Relaxed structures: MgHg2Te3

Films of MgHg2Te3 with (100) faces were cut to different thicknesses. Each has the bulk's composition, and bare surfaces. Indices refer to the conventional cell of the ordered crystal (Cmc21). On the hexagonal axes of the simpler crystal in which Mg and Hg aren't told apart, (100) is of the type {11-20}. The in-plane lattice was held at the bulk's, and all atoms relaxed.

MgHg2Te3 (Cmc21), relaxed in HSE06:
{"group": "Cmc2_1", "cell": {"a": 13.822, "b": 7.982, "c": 7.575}, "sites": [["Hg", "8b", 0.1667, 0.3319, 0.4992], ["Mg", "4a", 0, 0.1658, 0.0001], ["Te", "4a", 0, 0.1622, 0.3698], ["Te", "8b", 0.1647, 0.3324, 0.8748]]}

The (100) surface of MgHg2Te3 (Cmc21), 6.9 Å film, relaxed in HSE06:
12
Lattice="7.5747 0 0 0 7.9821 0 0 0 17.5877" pbc="T T F"
Te 6.57 1.533 6.357
Te 2.783 6.449 6.357
Hg 3.992 0.843 6.988
Hg 0.205 7.139 6.988
Te 2.674 2.636 8.794
Mg 7.394 2.666 8.794
Mg 3.607 5.316 8.794
Te 6.462 5.346 8.794
Hg 3.992 0.843 10.6
Hg 0.205 7.139 10.6
Te 6.57 1.533 11.23
Te 2.783 6.449 11.23

The (100) surface of MgHg2Te3 (Cmc21), 6.9 Å film, relaxed in PBEsol:
12
Lattice="7.5281 0 0 0 7.9261 0 0 0 17.5877" pbc="T T F"
Te 6.53 1.514 6.355
Te 2.766 6.412 6.355
Hg 3.972 0.838 7.038
Hg 0.208 7.088 7.038
Te 2.655 2.636 8.794
Mg 7.341 2.611 8.794
Mg 3.577 5.315 8.794
Te 6.42 5.29 8.794
Hg 3.972 0.838 10.55
Hg 0.208 7.088 10.55
Te 6.53 1.514 11.233
Te 2.766 6.412 11.233

The (100) surface of MgHg2Te3 (Cmc21), 6.9 Å film, relaxed in r2SCAN:
12
Lattice="7.5893 0 0 0 7.9885 0 0 0 17.5877" pbc="T T F"
Te 6.579 1.548 6.361
Te 2.784 6.44 6.361
Hg 4.01 0.819 7.012
Hg 0.216 7.169 7.012
Te 2.666 2.637 8.794
Mg 7.408 2.682 8.794
Mg 3.613 5.307 8.794
Te 6.461 5.351 8.794
Hg 4.01 0.819 10.575
Hg 0.216 7.169 10.575
Te 6.579 1.548 11.227
Te 2.784 6.44 11.227

The (100) surface of MgHg2Te3 (Cmc21), 13.7 Å film, relaxed in HSE06:
24
Lattice="7.5747 0 0 0 7.9821 0 0 0 24.4486" pbc="T T F"
Te 6.645 1.472 6.321
Te 2.857 6.51 6.321
Hg 4.069 0.877 7.059
Hg 0.282 7.105 7.059
Mg 7.492 2.658 8.69
Mg 3.705 5.324 8.69
Te 2.739 2.684 8.781
Te 6.527 5.298 8.781
Te 6.55 1.34 11.004
Te 2.762 6.642 11.004
Hg 3.696 1.353 11.129
Hg 7.484 6.629 11.129
Hg 7.484 2.638 13.319
Hg 3.696 5.344 13.319
Te 2.762 2.651 13.445
Te 6.55 5.331 13.445
Te 6.527 1.307 15.668
Te 2.739 6.675 15.668
Mg 3.705 1.333 15.758
Mg 7.492 6.649 15.758
Hg 0.282 3.114 17.389
Hg 4.069 4.868 17.389
Te 2.857 2.519 18.127
Te 6.645 5.463 18.127

The (100) surface of MgHg2Te3 (Cmc21), 13.7 Å film, relaxed in PBEsol:
24
Lattice="7.5281 0 0 0 7.9261 0 0 0 24.4486" pbc="T T F"
Te 6.606 1.45 6.343
Te 2.842 6.476 6.343
Hg 4.051 0.873 7.129
Hg 0.287 7.053 7.129
Mg 7.445 2.618 8.711
Mg 3.681 5.308 8.711
Te 2.726 2.673 8.817
Te 6.49 5.253 8.817
Te 6.5 1.324 11.019
Te 2.736 6.602 11.019
Hg 3.673 1.337 11.139
Hg 7.437 6.589 11.139
Hg 7.437 2.626 13.309
Hg 3.673 5.3 13.309
Te 2.736 2.639 13.429
Te 6.5 5.288 13.429
Te 6.49 1.29 15.632
Te 2.726 6.636 15.632
Mg 3.681 1.345 15.738
Mg 7.445 6.581 15.738
Hg 0.287 3.09 17.319
Hg 4.051 4.837 17.319
Te 2.842 2.513 18.106
Te 6.606 5.413 18.106

The (100) surface of MgHg2Te3 (Cmc21), 13.7 Å film, relaxed in r2SCAN:
24
Lattice="7.5893 0 0 0 7.9885 0 0 0 24.4486" pbc="T T F"
Te 6.659 1.478 6.322
Te 2.864 6.51 6.322
Hg 4.088 0.863 7.087
Hg 0.293 7.125 7.087
Mg 7.509 2.665 8.69
Mg 3.714 5.323 8.69
Te 2.736 2.692 8.785
Te 6.53 5.296 8.785
Te 6.559 1.34 10.993
Te 2.764 6.649 10.993
Hg 3.702 1.358 11.138
Hg 7.496 6.631 11.138
Hg 7.496 2.637 13.31
Hg 3.702 5.352 13.31
Te 2.764 2.654 13.456
Te 6.559 5.334 13.456
Te 6.53 1.302 15.664
Te 2.736 6.686 15.664
Mg 3.714 1.329 15.758
Mg 7.509 6.659 15.758
Hg 0.293 3.131 17.361
Hg 4.088 4.858 17.361
Te 2.864 2.516 18.126
Te 6.659 5.472 18.126

The (100) surface of MgHg2Te3 (Cmc21), 20.6 Å film, relaxed in HSE06:
36
Lattice="7.5747 0 0 0 7.9821 0 0 0 31.3096" pbc="T T F"
Te 6.672 1.478 6.302
Te 2.885 6.504 6.302
Hg 4.097 0.873 7.027
Hg 0.309 7.109 7.027
Te 2.763 2.685 8.743
Mg 7.515 2.655 8.679
Mg 3.728 5.327 8.679
Te 6.551 5.297 8.743
Te 6.577 1.345 10.998
Te 2.79 6.637 10.998
Hg 3.723 1.346 11.079
Hg 7.511 6.636 11.079
Hg 7.514 2.64 13.333
Hg 3.726 5.342 13.333
Te 2.785 2.658 13.393
Te 6.572 5.324 13.393
Mg 3.742 1.313 15.655
Te 6.541 1.302 15.655
Te 2.753 6.681 15.655
Mg 7.529 6.669 15.655
Te 2.785 2.658 17.917
Te 6.572 5.324 17.917
Hg 7.514 2.64 17.977
Hg 3.726 5.342 17.977
Hg 3.723 1.346 20.231
Hg 7.511 6.636 20.231
Te 6.577 1.345 20.312
Te 2.79 6.637 20.312
Te 2.763 2.685 22.566
Mg 7.515 2.655 22.631
Mg 3.728 5.327 22.631
Te 6.551 5.297 22.566
Hg 4.097 0.873 24.282
Hg 0.309 7.109 24.282
Te 6.672 1.478 25.008
Te 2.885 6.504 25.008

The (100) surface of MgHg2Te3 (Cmc21), 20.6 Å film, relaxed in PBEsol:
36
Lattice="7.5281 0 0 0 7.9261 0 0 0 31.3096" pbc="T T F"
Te 6.633 1.457 6.349
Te 2.869 6.469 6.349
Hg 4.078 0.869 7.122
Hg 0.314 7.057 7.122
Mg 7.467 2.613 8.726
Mg 3.703 5.313 8.726
Te 2.749 2.675 8.803
Te 6.513 5.251 8.803
Te 6.527 1.328 11.04
Te 2.763 6.598 11.04
Hg 3.697 1.334 11.114
Hg 7.462 6.592 11.114
Hg 7.469 2.624 13.345
Hg 3.705 5.302 13.345
Te 2.762 2.645 13.404
Te 6.526 5.281 13.404
Mg 3.723 1.303 15.655
Te 6.51 1.304 15.655
Te 2.746 6.622 15.655
Mg 7.487 6.623 15.655
Te 2.762 2.645 17.906
Te 6.526 5.281 17.906
Hg 7.469 2.624 17.965
Hg 3.705 5.302 17.965
Hg 3.697 1.334 20.195
Hg 7.462 6.592 20.195
Te 6.527 1.328 20.27
Te 2.763 6.598 20.27
Te 2.749 2.675 22.507
Te 6.513 5.251 22.507
Mg 7.467 2.613 22.583
Mg 3.703 5.313 22.583
Hg 4.078 0.869 24.188
Hg 0.314 7.057 24.188
Te 6.633 1.457 24.961
Te 2.869 6.469 24.961

The (100) surface of MgHg2Te3 (Cmc21), 20.6 Å film, relaxed in r2SCAN:
36
Lattice="7.5893 0 0 0 7.9885 0 0 0 31.3096" pbc="T T F"
Te 6.686 1.484 6.302
Te 2.892 6.505 6.302
Hg 4.115 0.86 7.054
Hg 0.32 7.129 7.054
Te 2.76 2.694 8.744
Mg 7.532 2.66 8.679
Mg 3.737 5.328 8.679
Te 6.554 5.294 8.744
Te 6.587 1.344 10.988
Te 2.793 6.644 10.988
Hg 3.729 1.351 11.083
Hg 7.523 6.637 11.083
Hg 7.53 2.634 13.326
Hg 3.735 5.354 13.326
Te 2.79 2.663 13.4
Te 6.585 5.325 13.4
Mg 3.752 1.311 15.655
Te 6.547 1.297 15.655
Te 2.752 6.692 15.655
Mg 7.546 6.677 15.655
Te 2.79 2.663 17.91
Te 6.585 5.325 17.91
Hg 7.53 2.634 17.984
Hg 3.735 5.354 17.984
Hg 3.729 1.351 20.227
Hg 7.523 6.637 20.227
Te 6.587 1.344 20.322
Te 2.793 6.644 20.322
Te 2.76 2.694 22.566
Mg 7.532 2.66 22.631
Mg 3.737 5.328 22.631
Te 6.554 5.294 22.566
Hg 4.115 0.86 24.256
Hg 0.32 7.129 24.256
Te 6.686 1.484 25.007
Te 2.892 6.505 25.007
